Relaxed structures: ZnS

The amount of Te in ZnS was varied, by putting it in place of one S atom in cells of 36, 16 and 8 atoms. In each cell the atoms and the lattice relaxed.

Te substituting for S in ZnS (P63mc), 5.56% Te, relaxed in HSE06:
{"group": "R3m", "cell": {"a": 11.586, "c": 18.977}, "sites": [["S", "3a", 0, 0, 0.3196], ["S", "3a", 0, 0, 0.9867], ["S", "9b", 0.108, 0.554, 0.4891], ["S", "9b", 0.1081, 0.5541, 0.1496], ["S", "9b", 0.111, 0.5555, 0.8195], ["S", "18c", 0.0026, 0.3336, 0.9862], ["Te", "3a", 0, 0, 0.6531], ["Zn", "3a", 0, 0, 0.1117], ["Zn", "3a", 0, 0, 0.4448], ["Zn", "3a", 0, 0, 0.7892], ["Zn", "9b", 0.0928, 0.5464, 0.273], ["Zn", "9b", 0.1101, 0.5551, 0.613], ["Zn", "9b", 0.1109, 0.2218, 0.2776], ["Zn", "18c", 0.0019, 0.3336, 0.7772]]}

Te substituting for S in ZnS (P63mc), 5.56% Te, relaxed in PBEsol:
{"group": "R3m", "cell": {"a": 11.431, "c": 18.759}, "sites": [["S", "3a", 0, 0, 0.3202], ["S", "3a", 0, 0, 0.653], ["S", "9b", 0.1079, 0.554, 0.8226], ["S", "9b", 0.1081, 0.5541, 0.4829], ["S", "9b", 0.1109, 0.5555, 0.153], ["S", "18c", 0.0026, 0.3337, 0.3197], ["Te", "3a", 0, 0, 0.9865], ["Zn", "3a", 0, 0, 0.1227], ["Zn", "3a", 0, 0, 0.445], ["Zn", "3a", 0, 0, 0.7781], ["Zn", "9b", 0.0923, 0.5461, 0.606], ["Zn", "9b", 0.1102, 0.5551, 0.9464], ["Zn", "9b", 0.1109, 0.2219, 0.6108], ["Zn", "18c", 0.0021, 0.3336, 0.1104]]}

Te substituting for S in ZnS (P63mc), 5.56% Te, relaxed in r2SCAN:
{"group": "R3m", "cell": {"a": 11.504, "c": 18.878}, "sites": [["S", "3a", 0, 0, 0.3196], ["S", "3a", 0, 0, 0.9869], ["S", "9b", 0.108, 0.554, 0.4892], ["S", "9b", 0.108, 0.554, 0.1496], ["S", "9b", 0.1109, 0.5555, 0.8197], ["S", "18c", 0.0026, 0.3335, 0.9863], ["Te", "3a", 0, 0, 0.6532], ["Zn", "3a", 0, 0, 0.1117], ["Zn", "3a", 0, 0, 0.4447], ["Zn", "3a", 0, 0, 0.7892], ["Zn", "9b", 0.0924, 0.5462, 0.2728], ["Zn", "9b", 0.1103, 0.5551, 0.613], ["Zn", "9b", 0.111, 0.2219, 0.2776], ["Zn", "18c", 0.0021, 0.3337, 0.7771]]}

Te substituting for S in ZnS (P63mc), 5.56% Te, relaxed in r2SCAN+D3(BJ):
{"group": "R3m", "cell": {"a": 11.442, "c": 18.785}, "sites": [["S", "3a", 0, 0, 0.3204], ["S", "3a", 0, 0, 0.653], ["S", "9b", 0.1079, 0.5539, 0.8226], ["S", "9b", 0.1081, 0.554, 0.4828], ["S", "9b", 0.1109, 0.5555, 0.153], ["S", "18c", 0.0026, 0.3336, 0.3197], ["Te", "3a", 0, 0, 0.9865], ["Zn", "3a", 0, 0, 0.1226], ["Zn", "3a", 0, 0, 0.4451], ["Zn", "3a", 0, 0, 0.778], ["Zn", "9b", 0.0923, 0.5461, 0.6059], ["Zn", "9b", 0.1103, 0.5552, 0.9463], ["Zn", "9b", 0.111, 0.2219, 0.6109], ["Zn", "18c", 0.0021, 0.3337, 0.1104]]}

Te substituting for S in ZnS (P63mc), 12.5% Te, relaxed in HSE06:
16
Lattice="-3.896 -0.0015 -6.3863 3.896 -0.0015 -6.3863 -3.896 -6.7552 -0.0015" pbc="T T T"
Te -3.896 -4.481 -10.408
S -1.963 -1.138 -10.373
Zn 0 -2.24 -9.61
Zn -1.832 -5.714 -9.54
S -5.838 -5.663 -7.192
S -1.955 -5.663 -7.192
S 0 -2.218 -7.247
S -3.896 -2.232 -7.098
Zn 0 -4.487 -6.601
Zn -3.896 -4.518 -6.403
Zn -1.927 -1.13 -6.359
Zn 1.927 -1.13 -6.359
S -3.896 -4.504 -4.003
S -1.933 -1.137 -3.986
Zn -2.064 -5.712 -3.153
Zn 0 -2.103 -3.066

Te substituting for S in ZnS (P63mc), 12.5% Te, relaxed in PBEsol:
16
Lattice="-3.8433 -0.0012 -6.3133 3.8433 -0.0012 -6.3133 -3.8433 -6.6642 -0.0013" pbc="T T T"
Te -3.843 -4.417 -10.292
S -1.937 -1.124 -10.256
Zn 0 -2.209 -9.504
Zn -1.804 -5.639 -9.428
S 0 -2.185 -7.17
S -5.757 -5.588 -7.111
S -1.929 -5.588 -7.111
S -3.843 -2.201 -7.011
Zn 0 -4.424 -6.53
Zn -3.843 -4.458 -6.329
Zn -1.898 -1.115 -6.283
Zn 1.898 -1.115 -6.283
S -3.843 -4.442 -3.962
S -1.906 -1.123 -3.943
Zn -2.039 -5.638 -3.115
Zn 0 -2.069 -3.02

Te substituting for S in ZnS (P63mc), 12.5% Te, relaxed in r2SCAN:
16
Lattice="-3.8689 -0.0013 -6.3538 3.8689 -0.0013 -6.3538 -3.8689 -6.7091 -0.0014" pbc="T T T"
Te -3.869 -4.448 -10.357
S -1.951 -1.13 -10.322
Zn 0 -2.224 -9.564
Zn -1.818 -5.676 -9.489
S -5.797 -5.625 -7.157
S -1.941 -5.625 -7.157
S 0 -2.202 -7.216
S -3.869 -2.216 -7.059
Zn 0 -4.455 -6.569
Zn -3.869 -4.488 -6.368
Zn -1.912 -1.122 -6.324
Zn 1.912 -1.122 -6.324
S -3.869 -4.474 -3.985
S -1.918 -1.129 -3.968
Zn -2.051 -5.674 -3.135
Zn 0 -2.085 -3.043

Te substituting for S in ZnS (P63mc), 12.5% Te, relaxed in r2SCAN+D3(BJ):
16
Lattice="-3.8473 -0.0013 -6.322 3.8473 -0.0013 -6.322 -3.8473 -6.6721 -0.0014" pbc="T T T"
Te -3.847 -4.422 -10.307
S -1.941 -1.125 -10.271
Zn 0 -2.212 -9.52
Zn -1.807 -5.645 -9.44
S 0 -2.188 -7.183
S -5.763 -5.595 -7.121
S -1.931 -5.595 -7.121
S -3.847 -2.204 -7.021
Zn 0 -4.429 -6.539
Zn -3.847 -4.464 -6.335
Zn -1.899 -1.117 -6.291
Zn 1.899 -1.117 -6.291
S -3.847 -4.448 -3.966
S -1.907 -1.123 -3.949
Zn -2.04 -5.644 -3.118
Zn 0 -2.073 -3.022

Te substituting for S in ZnS (P63mc), 25% Te, relaxed in HSE06:
8
Lattice="3.9625 0 0 -1.9813 3.4317 0 0 0 13.0007" pbc="T T T"
Te 0 2.288 2.392
Zn 1.981 1.144 3.533
S 1.981 1.144 5.866
Zn 0 2.288 6.585
S 0 2.288 8.943
Zn 1.981 1.144 9.665
S 1.981 1.144 12.023
Zn 0 2.288 12.739

Te substituting for S in ZnS (P63mc), 25% Te, relaxed in PBEsol:
8
Lattice="3.909 0 0 -1.9545 3.3853 0 0 0 12.8538" pbc="T T T"
Te 0 2.257 2.359
Zn 1.954 1.128 3.501
S 1.954 1.128 5.802
Zn 0 2.257 6.511
S 0 2.257 8.842
Zn 1.954 1.128 9.555
S 1.954 1.128 11.887
Zn 0 2.257 12.594

Te substituting for S in ZnS (P63mc), 25% Te, relaxed in r2SCAN:
8
Lattice="3.938 0 0 -1.969 3.4104 0 0 0 12.9301" pbc="T T T"
Te 0 2.274 2.379
Zn 1.969 1.137 3.517
S 1.969 1.137 5.833
Zn 0 2.274 6.549
S 0 2.274 8.894
Zn 1.969 1.137 9.612
S 1.969 1.137 11.956
Zn 0 2.274 12.671

Te substituting for S in ZnS (P63mc), 25% Te, relaxed in r2SCAN+D3(BJ):
8
Lattice="3.9153 0 0 -1.9576 3.3907 0 0 0 12.8652" pbc="T T T"
Te 0 2.26 2.363
Zn 1.958 1.13 3.503
S 1.958 1.13 5.806
Zn 0 2.26 6.516
S 0 2.26 8.85
Zn 1.958 1.13 9.563
S 1.958 1.13 11.897
Zn 0 2.26 12.606
